Cu2PdZn3 (P4/mmm)

Cu2PdZn3 was derived from Rh2PdZn3 (P4/mmm) by replacing Rh by Cu.

How was it computed?
The DFT code relaxed the cell in r2SCAN, with the DFT code's soft PAW datasets, plane waves to 500 eV, Gaussian smearing of 0.1 eV. A copy was also relaxed with the hybrid HSE06.

Computing times, on virtual CPUs of a shared AMD EPYC server
Method | k-points | One run
r2SCAN | 12×12×4 | 41 s on 1 CPU
r2SCAN (second run) | 12×12×4 | 58 s on 1 CPU
HSE06 | 10×10×3 | 30 s on 4 CPUs
One run is the wall time to compute the 6-atom cell from scratch, at fixed geometry with those k-points, plus any analysis of its bands, orbitals and charges, which differs between methods.

The plasma energy is the unscreened one, from the bands' slopes on the Fermi surface, which was sampled on a fine grid of its own, and not on the k-mesh. It is not the plasmon's energy, which is shifted by transitions between bands. Among metals that have been measured, Drude fits to optical data mostly come within 10% of such values for simple and noble metals. They are up to about 40% lower for transition metals and their compounds, and lower still for strongly correlated ones. The mean over directions is a root mean square. The product ρλ of resistivity and mean free path follows from the Fermi surface alone, which was sampled on a fine grid of its own, and not on the k-mesh. It assumes one mean free path λ for all electrons, and gives neither ρ nor λ by itself. The smaller it is, the less resistivity a thin film's or wire's surfaces add. As a guide to real films it is rough: among metals that have been measured, fits to resistivity against thickness match it for some, and are larger for most, at times tenfold. The mean over directions is a harmonic one. HSE06 tends to make a metal's bands too wide and its moments too large, so a GGA is often nearer to measurement.

Where are the atoms?
The crystal is tetragonal (P4/mmm). Its primitive cell in extended XYZ format, in Å:
6
Lattice="2.9733 0 0 0 2.9733 0 0 0 8.7968" pbc="T T T"
Zn 1.487 1.487 4.398
Zn 1.487 1.487 1.568
Zn 1.487 1.487 7.228
Cu 0 0 2.986
Cu 0 0 5.811
Pd 0 0 0

What does the calculation predict?
Method | Formation energy (eV/atom) | Volume per atom (Å³) | Drude plasma energy (mean over directions), in eV | Resistivity times mean free path, ρλ (mean over directions), in 10⁻¹⁶ Ω m²
r2SCAN | −0.256 | 12.96 | 8.17 | 8.22
HSE06 | −0.307 | 13.46 | n/a | n/a

It has no band gap in r2SCAN. It has none in HSE06 either.

What is known of its stability?
At 0 K, PBEsol in a DFT program finds it unstable against strain.